Relaxed structures: InGa2AlO6

Biaxial strain was applied to InGa2AlO6 in the (010) plane. Positive strain is tensile. Indices refer to the conventional cell of the ordered crystal (Cm). The atoms and the rest of the lattice relaxed, so that the only stress is the imposed one.

InGa2AlO6 (Cm), relaxed in PBEsol (VASP):
{"group": "Cm", "cell": {"a": 12.239, "b": 3.093, "c": 6.042, "beta": 103.91}, "sites": [["Al", "2a", 0.4059, 0.5, 0.2008], ["Ga", "2a", 0.1597, 0.5, 0.3244], ["Ga", "2a", 0.3401, 0, 0.6811], ["In", "2a", 0.0987, 0, 0.8118], ["O", "2a", 0.1729, 0, 0.1413], ["O", "2a", 0.1776, 0, 0.5519], ["O", "2a", 0.3307, 0.5, 0.4302], ["O", "2a", 0.3324, 0.5, 0.8967], ["O", "2a", 0.4878, 0, 0.2385], ["O", "2a", 0.4942, 0, 0.7233]]}

InGa2AlO6 (Cm), -1.5% biaxial strain in the (010) plane, relaxed in PBEsol (VASP):
{"group": "Cm", "cell": {"a": 12.07, "b": 3.123, "c": 5.945, "beta": 103.88}, "sites": [["Al", "2a", 0.4064, 0.5, 0.2017], ["Ga", "2a", 0.1602, 0.5, 0.3245], ["Ga", "2a", 0.3389, 0, 0.6831], ["In", "2a", 0.096, 0, 0.8134], ["O", "2a", 0.1762, 0, 0.5513], ["O", "2a", 0.1769, 0, 0.1426], ["O", "2a", 0.3314, 0.5, 0.4329], ["O", "2a", 0.3321, 0.5, 0.8966], ["O", "2a", 0.4883, 0, 0.2351], ["O", "2a", 0.4937, 0, 0.7187]]}

InGa2AlO6 (Cm), -0.75% biaxial strain in the (010) plane, relaxed in PBEsol (VASP):
{"group": "Cm", "cell": {"a": 12.162, "b": 3.107, "c": 5.991, "beta": 103.88}, "sites": [["Al", "2a", 0.0938, 0, 0.7987], ["Ga", "2a", 0.1605, 0.5, 0.3179], ["Ga", "2a", 0.34, 0, 0.6755], ["In", "2a", 0.4028, 0.5, 0.1876], ["O", "2a", 0.0062, 0.5, 0.2791], ["O", "2a", 0.0119, 0.5, 0.763], ["O", "2a", 0.1676, 0, 0.1033], ["O", "2a", 0.169, 0, 0.5685], ["O", "2a", 0.323, 0.5, 0.4483], ["O", "2a", 0.3252, 0.5, 0.8581]]}

InGa2AlO6 (Cm), +0.75% biaxial strain in the (010) plane, relaxed in PBEsol (VASP):
{"group": "Cm", "cell": {"a": 12.345, "b": 3.079, "c": 6.081, "beta": 103.88}, "sites": [["Al", "2a", 0.4061, 0.5, 0.201], ["Ga", "2a", 0.1598, 0.5, 0.3246], ["Ga", "2a", 0.3406, 0, 0.6808], ["In", "2a", 0.0989, 0, 0.8108], ["O", "2a", 0.171, 0, 0.1403], ["O", "2a", 0.1783, 0, 0.5529], ["O", "2a", 0.3302, 0.5, 0.4288], ["O", "2a", 0.3334, 0.5, 0.897], ["O", "2a", 0.4877, 0, 0.2401], ["O", "2a", 0.494, 0, 0.7236]]}

InGa2AlO6 (Cm), +1.5% biaxial strain in the (010) plane, relaxed in PBEsol (VASP):
{"group": "Cm", "cell": {"a": 12.437, "b": 3.067, "c": 6.126, "beta": 103.88}, "sites": [["Al", "2a", 0.4061, 0.5, 0.2009], ["Ga", "2a", 0.1599, 0.5, 0.3248], ["Ga", "2a", 0.3411, 0, 0.6805], ["In", "2a", 0.0995, 0, 0.8103], ["O", "2a", 0.1693, 0, 0.1396], ["O", "2a", 0.1789, 0, 0.5536], ["O", "2a", 0.3298, 0.5, 0.4277], ["O", "2a", 0.334, 0.5, 0.8972], ["O", "2a", 0.4875, 0, 0.2412], ["O", "2a", 0.494, 0, 0.7243]]}

InGa2AlO6 (Cm), +1.5% biaxial strain in the (010) plane, other dimensions held, relaxed in PBEsol (VASP):
{"group": "Cm", "cell": {"a": 12.437, "b": 3.092, "c": 6.126, "beta": 103.88}, "sites": [["Al", "2a", 0.4069, 0.5, 0.2015], ["Ga", "2a", 0.1604, 0.5, 0.3245], ["Ga", "2a", 0.341, 0, 0.6817], ["In", "2a", 0.0982, 0, 0.8094], ["O", "2a", 0.1679, 0, 0.1394], ["O", "2a", 0.1793, 0, 0.5545], ["O", "2a", 0.3295, 0.5, 0.4266], ["O", "2a", 0.3354, 0.5, 0.8975], ["O", "2a", 0.4875, 0, 0.2419], ["O", "2a", 0.4939, 0, 0.7229]]}
